K2SnCSiO7 (P21/m)

This crystal was modelled from Na2SnCAsO7 (P21/m) by replacing As by Si, then replacing Na by K.

We optimised the atoms and lattice with plane-wave PBEsol in VASP, keeping the symmetry. We then ran the hybrid HSE06@PBE (GPAW) on the result. For comparison we relaxed it with the machine-learned potential SevenNet-0.

Computing times, on virtual CPUs of a shared server
Method | k-points | One run
PBEsol (VASP) | 4×3×2 | not given
r2SCAN (VASP) | 4×3×2 | not given
HSE06@PBE (GPAW) | 2×2×1 | 3.9 min on 6 CPUs
SevenNet-0 | n/a | 1 s on 1 CPU
One run is the wall time to compute the 24-atom cell from scratch, at fixed geometry with those k-points, plus any analysis of its bands, orbitals and charges, which differs between methods.

The formation energy's elemental references include diamond-cubic C.

data_K2SnCSiO7
_symmetry_space_group_name_H-M 'P21/m'
_symmetry_Int_Tables_number 11
_cell_length_a 5.56
_cell_length_b 6.77
_cell_length_c 9.891
_cell_angle_alpha 90
_cell_angle_beta 91.25
_cell_angle_gamma 90
loop_
_atom_site_label
_atom_site_fract_x
_atom_site_fract_y
_atom_site_fract_z
C1 0.2653 0.75 0.1064
O1 0.6987 0.25 0.0174
O2 0.0527 0.75 0.1616
O3 0.4443 0.75 0.1984
O4 0.2109 0.0534 0.3456
O5 0.1391 0.25 0.5787
O6 0.577 0.25 0.4642
K1 0.7495 0.026 0.2285
Si1 0.2815 0.25 0.4348
Sn1 0.2104 0.75 0.3681

Property | Method and value
Band gap (eV) | PBEsol gives 3.29, HSE06@PBE gives 5.14
Formation energy (eV/atom) | PBEsol gives −2.061, SevenNet-0 gives −2.023
Volume per atom (Å³) | PBEsol gives 15.51, SevenNet-0 gives 16.20
Bulk modulus (GPa) | SevenNet-0 gives 45
Harmonic-mean electron mass (m_e) | PBEsol gives 0.667

In PBEsol the gap is nearly direct; the valence edge is mainly O p; the conduction edge is mainly Sn s, O p and O s.

At 0 K, SevenNet-0 finds no imaginary vibration at the zone centre.